Cubic CaZn7O12 from first principles

This crystal was derived from CaMn7O12 (Im-3) by replacing Mn by Zn.

Method
We optimised the atoms and lattice with plane-wave PBEsol in VASP, keeping the symmetry. For comparison we relaxed it with the machine-learned potential PET-OMat-S and r2SCAN (VASP).

Computing times, on virtual CPUs of a shared Intel Xeon server
Method | k-points | One run
PBEsol (VASP) | 6×6×6 | 3.4 min on 2 CPUs
r2SCAN (VASP) | 6×6×6 | 2.2 min on 16 CPUs
HLE17 (VASP) | 6×6×6 | 11 min on 4 CPUs
HSE06 (VASP) | 3×3×3 | 20 min on 16 CPUs
PET-OMat-S | n/a | under 1 s on 1 CPU
One run is the wall time to compute the 20-atom cell from scratch, at fixed geometry with those k-points, plus any analysis of its bands, orbitals and charges, which differs between methods.

Optical values are for the mean permittivity over polarisations, from direct transitions, broadened by 0.1 eV or more, and lack excitons, local fields and phonons. They have a k-mesh of their own (8×8×8), which can leave them a few per cent off. Free electrons have Gaussian fillings of 0.2 eV here, and an assumed damping of 0.1 eV. In tests on known metals, the reflectance of orange or red light was typically 5 points off, but up to 30 in coloured ones such as copper and gold. A good reflector's index mostly follows from the damping, and can be several times off. In tests on known crystals, the index and extinction at 193 nm were typically 0.1 off, and at times 0.6.

Structure
The crystal is cubic (Im-3). Its primitive cell in fractional coordinates:
a, b, c = 6.432, 6.432, 6.432 Å; α, β, γ = 109.47°, 109.47°, 109.47°
O 0.1711 0.69 0.8612
O 0.8289 0.31 0.1388
O 0.8289 0.69 0.5189
O 0.1711 0.31 0.4811
O 0.31 0.1388 0.8289
O 0.69 0.8612 0.1711
O 0.31 0.4811 0.1711
O 0.69 0.5189 0.8289
O 0.4811 0.1711 0.31
O 0.5189 0.8289 0.69
O 0.1388 0.8289 0.31
O 0.8612 0.1711 0.69
Ca 0 0 0
Zn 0.5 0.5 0
Zn 0.5 0 0.5
Zn 0 0.5 0.5
Zn 0.5 0 0
Zn 0.5 0.5 0.5
Zn 0 0.5 0
Zn 0 0 0.5

Stability
At 0 K, PET-OMat-S finds no imaginary vibration at the zone centre.

Properties
Property | Method and value
Formation energy (eV/atom) | PBEsol gives −1.027, r2SCAN gives −1.129
Volume per atom (Å³) | PBEsol gives 10.24, PET-OMat-S gives 11.00, r2SCAN gives 10.26
Reflectance at 589 nm (%) | PBEsol gives 63.3, r2SCAN gives 62.6
Refractive index at 589 nm | PBEsol gives 0.90, r2SCAN gives 0.97
Extinction coefficient at 193 nm | PBEsol gives 0.37, r2SCAN gives 0.30
Bulk modulus (GPa) | PET-OMat-S gives 108

It has no band gap in PBEsol, and the states at the Fermi level are mainly O p.